Relaxed structures: AgAl5

In AgAl5, one Ag atom in 6 was replaced by Zn, Pd or Cd. All runs used one cell of 36 atoms, in which the atoms and the lattice relaxed.

AgAl5 (C2/m), relaxed in r2SCAN (VASP):
{"group": "C2/m", "cell": {"a": 14.725, "b": 2.895, "c": 4.792, "beta": 108.2}, "sites": [["Ag", "2a", 0, 0, 0], ["Al", "2d", 0, 0.5, 0.5], ["Al", "4i", 0.1675, 0.5, 0.3401], ["Al", "4i", 0.1688, 0, 0.8381]]}

AgAl5 (C2/m), relaxed in PBEsol (VASP):
{"group": "C2/m", "cell": {"a": 14.746, "b": 2.904, "c": 4.801, "beta": 108.24}, "sites": [["Ag", "2a", 0, 0, 0], ["Al", "2d", 0, 0.5, 0.5], ["Al", "4i", 0.1666, 0.5, 0.3379], ["Al", "4i", 0.1686, 0, 0.8371]]}

Zn substituting for Ag in AgAl5 (C2/m), 1 in 6, relaxed in r2SCAN (VASP):
{"group": "C2/m", "cell": {"a": 14.706, "b": 8.648, "c": 9.613, "beta": 108.56}, "sites": [["Ag", "2c", 0, 0, 0.5], ["Ag", "4g", 0, 0.3299, 0], ["Ag", "4h", 0, 0.333, 0.5], ["Al", "4i", 0.0007, 0.5, 0.2499], ["Al", "4i", 0.1665, 0.5, 0.6692], ["Al", "4i", 0.1676, 0, 0.9183], ["Al", "4i", 0.1681, 0.5, 0.1697], ["Al", "4i", 0.1685, 0, 0.4172], ["Al", "8j", 0.0001, 0.1652, 0.7514], ["Al", "8j", 0.1668, 0.1657, 0.1687], ["Al", "8j", 0.1671, 0.1671, 0.6687], ["Al", "8j", 0.1681, 0.3328, 0.9182], ["Al", "8j", 0.1687, 0.333, 0.4184], ["Zn", "2a", 0, 0, 0]]}

Zn substituting for Ag in AgAl5 (C2/m), 1 in 6, relaxed in PBEsol (VASP):
{"group": "C2/m", "cell": {"a": 14.72, "b": 8.687, "c": 9.625, "beta": 108.54}, "sites": [["Ag", "2c", 0, 0, 0.5], ["Ag", "4g", 0, 0.3303, 0], ["Ag", "4h", 0, 0.333, 0.5], ["Al", "4i", 0.0007, 0.5, 0.2499], ["Al", "4i", 0.1655, 0.5, 0.6683], ["Al", "4i", 0.1673, 0.5, 0.1688], ["Al", "4i", 0.1676, 0, 0.9181], ["Al", "4i", 0.1684, 0, 0.417], ["Al", "8j", 0, 0.1654, 0.7511], ["Al", "8j", 0.1662, 0.1658, 0.1681], ["Al", "8j", 0.1662, 0.167, 0.6678], ["Al", "8j", 0.1678, 0.3327, 0.918], ["Al", "8j", 0.1685, 0.3331, 0.4182], ["Zn", "2a", 0, 0, 0]]}

Pd substituting for Ag in AgAl5 (C2/m), 1 in 6, relaxed in r2SCAN (VASP):
{"group": "C2/m", "cell": {"a": 14.601, "b": 8.689, "c": 9.581, "beta": 108.23}, "sites": [["Ag", "2c", 0, 0, 0.5], ["Ag", "4g", 0, 0.3339, 0], ["Ag", "4h", 0, 0.3328, 0.5], ["Al", "4i", 0.0011, 0.5, 0.7503], ["Al", "4i", 0.1657, 0, 0.9191], ["Al", "4i", 0.1678, 0.5, 0.1695], ["Al", "4i", 0.1684, 0, 0.4203], ["Al", "4i", 0.1694, 0.5, 0.6698], ["Al", "8j", 0.001, 0.1644, 0.7545], ["Al", "8j", 0.1637, 0.1648, 0.1662], ["Al", "8j", 0.1675, 0.1672, 0.6711], ["Al", "8j", 0.1682, 0.3326, 0.4176], ["Al", "8j", 0.1708, 0.3348, 0.9193], ["Pd", "2a", 0, 0, 0]]}

Pd substituting for Ag in AgAl5 (C2/m), 1 in 6, relaxed in PBEsol (VASP):
{"group": "C2/m", "cell": {"a": 14.61, "b": 8.725, "c": 9.589, "beta": 108.32}, "sites": [["Ag", "2c", 0, 0, 0.5], ["Ag", "4g", 0, 0.3338, 0], ["Ag", "4h", 0, 0.3328, 0.5], ["Al", "4i", 0.001, 0.5, 0.7502], ["Al", "4i", 0.1655, 0, 0.919], ["Al", "4i", 0.1669, 0.5, 0.1686], ["Al", "4i", 0.1682, 0, 0.4201], ["Al", "4i", 0.1684, 0.5, 0.6687], ["Al", "8j", 0.001, 0.1645, 0.7546], ["Al", "8j", 0.1628, 0.1647, 0.1651], ["Al", "8j", 0.1666, 0.1672, 0.6702], ["Al", "8j", 0.168, 0.3326, 0.4172], ["Al", "8j", 0.1706, 0.3349, 0.9189], ["Pd", "2a", 0, 0, 0]]}

Cd substituting for Ag in AgAl5 (C2/m), 1 in 6, relaxed in r2SCAN (VASP):
{"group": "C2/m", "cell": {"a": 14.776, "b": 8.685, "c": 9.653, "beta": 108.45}, "sites": [["Ag", "2c", 0, 0, 0.5], ["Ag", "4g", 0, 0.334, 0], ["Ag", "4h", 0, 0.3341, 0.5], ["Al", "4i", 0.0004, 0.5, 0.2501], ["Al", "4i", 0.1661, 0.5, 0.6695], ["Al", "4i", 0.1671, 0.5, 0.1701], ["Al", "4i", 0.1686, 0, 0.4171], ["Al", "4i", 0.1713, 0, 0.9178], ["Al", "8j", 0.0009, 0.1691, 0.2544], ["Al", "8j", 0.1667, 0.1662, 0.6679], ["Al", "8j", 0.1673, 0.3321, 0.9182], ["Al", "8j", 0.1693, 0.3341, 0.4195], ["Al", "8j", 0.1702, 0.1686, 0.1722], ["Cd", "2a", 0, 0, 0]]}

Cd substituting for Ag in AgAl5 (C2/m), 1 in 6, relaxed in PBEsol (VASP):
{"group": "C2/m", "cell": {"a": 14.784, "b": 8.724, "c": 9.66, "beta": 108.41}, "sites": [["Ag", "2c", 0, 0, 0.5], ["Ag", "4g", 0, 0.3343, 0], ["Ag", "4h", 0, 0.3342, 0.5], ["Al", "4i", 0.0004, 0.5, 0.2501], ["Al", "4i", 0.1652, 0.5, 0.6688], ["Al", "4i", 0.1662, 0.5, 0.1693], ["Al", "4i", 0.1684, 0, 0.4169], ["Al", "4i", 0.1713, 0, 0.9178], ["Al", "8j", 0.001, 0.1692, 0.2546], ["Al", "8j", 0.1658, 0.1661, 0.6671], ["Al", "8j", 0.167, 0.3319, 0.9179], ["Al", "8j", 0.1691, 0.3342, 0.4194], ["Al", "8j", 0.1696, 0.1688, 0.1717], ["Cd", "2a", 0, 0, 0]]}
